Relaxed structures: GeSb2STe3

In GeSb2STe3, a fraction x of the Ge atoms was replaced by Sn. Every composition used one cell of 21 atoms with 3 of these sites, and the atoms and the lattice relaxed.

GeSb2STe3 (Cm), relaxed in rVV10:
{"group": "Cm", "cell": {"a": 7.353, "b": 4.247, "c": 13.958, "beta": 100.22}, "sites": [["Ge", "2a", 0.4304, 0, 0.2893], ["S", "2a", 0.2883, 0, 0.865], ["Sb", "2a", 0.0786, 0.5, 0.7383], ["Sb", "2a", 0.4951, 0.5, 0.9857], ["Te", "2a", 0.1328, 0, 0.3957], ["Te", "2a", 0.2056, 0.5, 0.1155], ["Te", "2a", 0.3693, 0.5, 0.6106]]}

SnSb2STe3 (Cm), relaxed in rVV10:
{"group": "Cm", "cell": {"a": 7.467, "b": 4.317, "c": 14.164, "beta": 100.27}, "sites": [["S", "2a", 0.2124, 0.5, 0.1369], ["Sb", "2a", 0.0073, 0, 0.0219], ["Sb", "2a", 0.4208, 0, 0.2603], ["Sn", "2a", 0.0697, 0.5, 0.7106], ["Te", "2a", 0.129, 0, 0.3836], ["Te", "2a", 0.2978, 0, 0.8954], ["Te", "2a", 0.3629, 0.5, 0.5912]]}
